Relaxed structures: In7NAs6

One point defect at a time was put into In7NAs6: In vacancy (site 1 of 7); In vacancy (site 2 of 7). The perfect cell has 42 atoms. Its lattice was held, and the atoms relaxed.

In7NAs6 (started in R3m), relaxed in HSE06:
{"group": "Cm", "cell": {"a": 7.314, "b": 4.223, "c": 24.177, "beta": 95.79}, "sites": [["As", "2a", 0.0031, 0, 0.013], ["As", "2a", 0.0721, 0.5, 0.7166], ["As", "2a", 0.1401, 0, 0.4202], ["As", "2a", 0.2879, 0, 0.8648], ["As", "2a", 0.3561, 0.5, 0.5684], ["As", "2a", 0.4241, 0, 0.2725], ["In", "2a", 0.0361, 0.5, 0.6072], ["In", "2a", 0.1037, 0, 0.3107], ["In", "2a", 0.1844, 0.5, 0.0529], ["In", "2a", 0.2522, 0, 0.7556], ["In", "2a", 0.3199, 0.5, 0.4589], ["In", "2a", 0.388, 0, 0.1628], ["In", "2a", 0.4684, 0.5, 0.9041], ["N", "2a", 0.2138, 0.5, 0.1423]]}

In7NAs6 (started in R3m), relaxed in HISS:
{"group": "Cm", "cell": {"a": 7.255, "b": 4.189, "c": 24.031, "beta": 95.78}, "sites": [["As", "2a", 0.003, 0, 0.0129], ["As", "2a", 0.072, 0.5, 0.7166], ["As", "2a", 0.14, 0, 0.4202], ["As", "2a", 0.2879, 0, 0.8648], ["As", "2a", 0.356, 0.5, 0.5684], ["As", "2a", 0.4241, 0, 0.2725], ["In", "2a", 0.0361, 0.5, 0.6073], ["In", "2a", 0.1039, 0, 0.3107], ["In", "2a", 0.1844, 0.5, 0.0529], ["In", "2a", 0.2522, 0, 0.7556], ["In", "2a", 0.32, 0.5, 0.459], ["In", "2a", 0.3881, 0, 0.163], ["In", "2a", 0.4684, 0.5, 0.904], ["N", "2a", 0.2138, 0.5, 0.1421]]}

A neutral In vacancy (site 1 of 7) in In7NAs6 (R3m), 42-atom cell, spin-polarized, relaxed in r2SCAN (doubtful: the result may have an error that comes from the set-up or the analysis):
41
Lattice="-6.3272 -3.653 0 6.3272 -3.653 0 2.1091 1.2177 24.1294" pbc="T T T"
In 2.127 -3.662 2.178
In -2.108 -3.633 2.178
In -0.016 -0.009 2.178
As -4.229 -2.441 3.199
As 0.012 -2.441 3.199
As 4.219 -2.422 3.199
In -4.227 -2.44 5.831
In 0.009 -2.44 5.831
In 4.218 -2.425 5.831
As 0 -4.87 6.821
As -2.109 -1.218 6.795
As 2.109 -1.217 6.821
In -2.109 -1.217 9.441
In 0.001 -4.87 9.461
In 2.11 -1.218 9.461
As 2.113 -3.655 10.424
As -2.109 -3.649 10.424
As -0.003 -0.002 10.423
In -2.109 -3.651 13.073
In 2.111 -3.654 13.073
In -0.002 -0.001 13.071
As -4.22 -2.436 14.036
As 0.001 -2.436 14.036
As 4.218 -2.434 14.036
In -4.219 -2.436 16.691
In 0 -2.435 16.691
In 4.218 -2.436 16.691
As 0 -4.871 17.641
As -2.109 -1.218 17.64
As 2.109 -1.218 17.641
In 0 -4.836 20.319
In -2.141 -1.236 20.318
In 2.139 -1.235 20.319
N -0.001 0 20.549
N -2.11 -3.653 20.799
N 2.108 -3.654 20.799
In -2.109 -3.653 22.979
In 2.109 -3.653 22.979
As 4.508 -2.603 23.695
As 0 -2.101 23.695
As 1.818 1.05 23.695

A neutral In vacancy (site 1 of 7) in In7NAs6 (R3m), 42-atom cell, spin-polarized, relaxed in PBEsol (doubtful: it relaxed to a cell whose proportions differ from the given one's by over 8%):
41
Lattice="-6.3023 -3.6387 0 6.3023 -3.6387 0 2.1008 1.2129 24.0519" pbc="T T T"
In 2.123 -3.652 2.136
In -2.101 -3.613 2.136
In -0.022 -0.013 2.137
As -4.217 -2.435 3.163
As 0.016 -2.435 3.163
As 4.202 -2.407 3.163
In -4.214 -2.433 5.791
In 0.012 -2.433 5.791
In 4.202 -2.412 5.791
As 0 -4.852 6.789
As -2.101 -1.213 6.753
As 2.101 -1.213 6.789
In 0.001 -4.851 9.425
In -2.1 -1.212 9.396
In 2.101 -1.212 9.425
As -2.1 -3.632 10.39
As 2.107 -3.641 10.39
As -0.004 -0.002 10.391
In -2.1 -3.635 13.033
In 2.104 -3.64 13.033
In -0.002 -0.001 13.035
As -4.202 -2.426 14.004
As 0.002 -2.428 14.004
As 4.201 -2.423 14.004
In -4.205 -2.428 16.655
In 0 -2.423 16.655
In 4.204 -2.427 16.655
As 0 -4.853 17.611
As -2.1 -1.212 17.61
As 2.1 -1.212 17.611
In 0 -4.864 20.294
In -2.092 -1.208 20.294
In 2.09 -1.207 20.294
N -0.001 0 20.534
N -2.102 -3.639 20.749
N 2.1 -3.639 20.749
In -2.101 -3.639 22.918
In 2.1 -3.639 22.918
As 4.561 -2.634 23.583
As -0.001 -2.011 23.583
As 1.741 1.005 23.584

A neutral In vacancy (site 2 of 7) in In7NAs6 (R3m), 42-atom cell, spin-polarized, relaxed in r2SCAN:
41
Lattice="-6.3272 -3.653 0 6.3272 -3.653 0 2.1091 1.2177 24.1294" pbc="T T T"
In -2.111 -3.669 2.271
In 2.117 -3.648 2.264
In 6.312 -3.647 2.271
As 2.107 -6.089 3.203
As -0.002 -2.437 3.203
As 4.213 -2.438 3.241
In 2.105 -6.087 5.861
In -0.001 -2.439 5.861
In 4.218 -2.435 5.896
As 0.004 -4.868 6.826
As -2.11 -1.226 6.814
As 2.102 -1.214 6.814
In 0.002 -4.87 9.487
In -2.11 -1.221 9.471
In 2.105 -1.217 9.471
As -2.115 -3.653 10.423
As 2.115 -3.65 10.423
As -0.003 -0.005 10.423
In -2.112 -3.652 13.083
In 2.113 -3.651 13.083
In -0.001 -0.003 13.083
As 2.101 -6.083 14.033
As 0 -2.445 14.033
As 4.227 -2.43 14.038
In 1.966 -6.004 16.7
In 0.001 -2.601 16.7
In 4.367 -2.349 16.706
As -2.108 -1.216 17.473
As 2.111 -1.217 17.473
As 0.005 -4.868 17.987
In -2.096 -1.224 20.088
In 2.11 -1.203 20.088
N -2.848 -3.222 20.819
N 2.85 -3.225 20.814
N 0.004 -0.855 20.819
In -2.123 -3.643 22.777
In 2.12 -3.647 22.776
In 0.002 -0.018 22.777
As 2.078 -6.071 23.745
As -0.001 -2.471 23.745
As 4.247 -2.419 23.736

A neutral In vacancy (site 2 of 7) in In7NAs6 (R3m), 42-atom cell, spin-polarized, relaxed in PBEsol (doubtful):
41
Lattice="-6.3023 -3.6387 0 6.3023 -3.6387 0 2.1008 1.2129 24.0519" pbc="T T T"
In -2.101 -3.656 2.242
In 2.116 -3.63 2.242
In 6.287 -3.63 2.242
As 2.1 -6.064 3.2
As 0 -2.426 3.2
As 4.202 -2.426 3.25
In 2.098 -6.063 5.834
In 0 -2.429 5.834
In 4.204 -2.424 5.873
As 0.007 -4.848 6.817
As -2.101 -1.221 6.804
As 2.094 -1.209 6.804
In -2.1 -1.218 9.44
In 2.097 -1.21 9.44
In 0.005 -4.849 9.459
As -2.106 -3.639 10.401
As 2.11 -3.634 10.401
As -0.003 -0.004 10.401
In -2.104 -3.637 13.049
In 2.107 -3.635 13.048
In 0 -0.004 13.049
As 2.092 -6.059 14
As 0.001 -2.436 14
As 4.211 -2.42 14.002
In 1.957 -5.981 16.66
In 0 -2.592 16.66
In 4.346 -2.343 16.662
As -2.101 -1.213 17.434
As 2.1 -1.213 17.434
As 0 -4.851 17.955
In -2.101 -1.214 20.076
In 2.1 -1.213 20.076
N -2.858 -3.203 20.731
N 2.858 -3.201 20.732
N -0.001 -0.874 20.731
In -2.111 -3.633 22.631
In 2.11 -3.634 22.632
In 0 -0.011 22.631
As 2.063 -6.043 23.665
As 0 -2.469 23.665
As 4.238 -2.405 23.665
